Trigonal La3Cr5SnO14 from first principles

The starting structure is that of La3Ga5SnO14 (P321), with Ga replaced by Cr.

VASP relaxed the atoms and the lattice in PBE+U, with PBE PAW potentials (O, Cr_pv, Sn_d, La), a 520 eV cutoff, Gaussian smearing of 0.05 eV, U = 3.7 eV on Cr d and 3×3×4 k-points along the computed cell's own vectors. r2SCAN was run once at that geometry, with no U, from the same starting spins. Its potential for Cr has the 3p shell in the core. The spins are collinear and spin–orbit coupling is left out, so no moment has an orbital part. An atom's moment is the part within a sphere round it, so the atoms' moments needn't add up to the cell's. In a test, such moments on V to Ni lay typically 0.2 to 0.4 μB from measured ordered moments. In a test, a search of spin orders like the one below ended with antiparallel spins for three in four known antiferromagnets, and with parallel ones for seven in eight ferromagnets.

Computing times, on virtual CPUs of a shared server
Method | k-points | Work | Runs | Total CPU time
PBE+U (VASP) | 3×3×4 | 1 cell of 23 atoms, relaxed | 4 | 2.1 h
r2SCAN (VASP) | 3×3×4 | 1 cell of 23 atoms, fixed geometry | 1 | 57 min
A total includes any relaxation, mostly from another method's geometry, and further runs for band edges, spin states, other properties or references, whose cells and meshes can differ.

A machine-learned potential finds that the relaxed structure, once disturbed, distorts and gains about 51 meV per atom or more. The PBE+U formation energy is against the pure elements, each relaxed by the same method but with no U on Cr. It includes the fitted corrections of Wang et al. (2021) that the Materials Project uses: −0.687 eV for each O and −1.999 eV for each Cr. In a test on known compounds, such values lay typically 0.05 eV per atom from measured enthalpies, and over 0.18 in one case of ten. It doesn't show whether the crystal is stable against other compounds.

The crystal is trigonal, P321 (No. 150), with a = 8.160 Å, c = 5.483 Å. These and the sites are of the conventional cell, and the computed one has 23 atoms.

Element | Site | Position | Spin moment in PBE+U (μB) | Spin moment in r2SCAN (μB)
O | 6g | 0.2247, 0.0631, 0.2406 | −0.01 | 0.02
O | 6g | 0.3173, 0.4571, 0.3074 | −0.03 | −0.01
O | 2d | 2/3, 1/3, 0.1670 | −0.01 | 0.02
Cr | 2d | 1/3, 2/3, 0.4851 | 2.87 | 2.78
Cr | 3f | 0, 0.7718, 1/2 | 2.92 | 2.85
Sn | 1a | 0, 0, 0 | 0.03 | 0.04
La | 3e | 0, 0.4387, 0 | 0.04 | 0.04

Property | Method and value
Net spin moment of the 23-atom cell | PBE+U gives 15.00 μB, r2SCAN gives 15.00 μB
Formation energy | PBE+U gives −2.632 eV/atom
Volume | PBE+U gives 13.75 Å³ per atom

In PBE+U the state given has parallel spins, and a gap at the computed k-points. Its spins started with sizes of 4 μB on Cr. The crystal was first relaxed from a start with parallel spins, and two other patterns of signs were then tried at that geometry. The first state is the one given. The nearest other had antiparallel spins that don't cancel, with a net moment of 3.00 μB for this cell, and lay 21 meV per atom of Cr above it. An order that wasn't tried may lie lower. The relaxation kept the symmetry of the atoms and their starting spins. Any distortions of under 0.02 Å were then averaged out.